Relaxed structures: NiCu

Hydrostatic pressure was applied to NiCu. The atoms and the lattice relaxed at each pressure.

NiCu (P3m1), spin-polarized, relaxed in PBEsol (VASP):
{"group": "P3m1", "cell": {"a": 2.476, "c": 8.158}, "sites": [["Cu", "1a", 0, 0, 0.997], ["Cu", "1b", "1/3", "2/3", 0.2531], ["Ni", "1a", 0, 0, 0.5038], ["Ni", "1c", "2/3", "1/3", 0.7462]]}

NiCu (P3m1), spin-polarized, relaxed in LDA (GPAW):
{"group": "P3m1", "cell": {"a": 2.448, "c": 8.065}, "sites": [["Cu", "1a", 0, 0, 0.997], ["Cu", "1b", "1/3", "2/3", 0.2531], ["Ni", "1a", 0, 0, 0.5037], ["Ni", "1c", "2/3", "1/3", 0.7462]]}

NiCu (P3m1), at 2 GPa, spin-polarized, relaxed in PBEsol (VASP):
{"group": "P3m1", "cell": {"a": 2.468, "c": 8.129}, "sites": [["Cu", "1a", 0, 0, 0.9971], ["Cu", "1b", "1/3", "2/3", 0.2529], ["Ni", "1a", 0, 0, 0.5036], ["Ni", "1c", "2/3", "1/3", 0.7463]]}

NiCu (P3m1), at 2 GPa, spin-polarized, relaxed in LDA (GPAW):
{"group": "P3m1", "cell": {"a": 2.441, "c": 8.039}, "sites": [["Cu", "1a", 0, 0, 0.9971], ["Cu", "1b", "1/3", "2/3", 0.253], ["Ni", "1a", 0, 0, 0.5035], ["Ni", "1c", "2/3", "1/3", 0.7464]]}

NiCu (P3m1), at 4 GPa, spin-polarized, relaxed in PBEsol (VASP):
{"group": "P3m1", "cell": {"a": 2.46, "c": 8.102}, "sites": [["Cu", "1a", 0, 0, 0.9972], ["Cu", "1b", "1/3", "2/3", 0.2528], ["Ni", "1a", 0, 0, 0.5035], ["Ni", "1c", "2/3", "1/3", 0.7464]]}

NiCu (P3m1), at 4 GPa, spin-polarized, relaxed in LDA (GPAW):
{"group": "P3m1", "cell": {"a": 2.434, "c": 8.015}, "sites": [["Cu", "1a", 0, 0, 0.9972], ["Cu", "1b", "1/3", "2/3", 0.2529], ["Ni", "1a", 0, 0, 0.5034], ["Ni", "1c", "2/3", "1/3", 0.7465]]}

NiCu (P3m1), at 8 GPa, spin-polarized, relaxed in PBEsol (VASP):
{"group": "P3m1", "cell": {"a": 2.446, "c": 8.051}, "sites": [["Cu", "1a", 0, 0, 0.9974], ["Cu", "1b", "1/3", "2/3", 0.2527], ["Ni", "1a", 0, 0, 0.5033], ["Ni", "1c", "2/3", "1/3", 0.7467]]}

NiCu (P3m1), at 8 GPa, spin-polarized, relaxed in LDA (GPAW):
{"group": "P3m1", "cell": {"a": 2.421, "c": 7.97}, "sites": [["Cu", "1a", 0, 0, 0.9973], ["Cu", "1b", "1/3", "2/3", 0.2527], ["Ni", "1a", 0, 0, 0.5032], ["Ni", "1c", "2/3", "1/3", 0.7467]]}
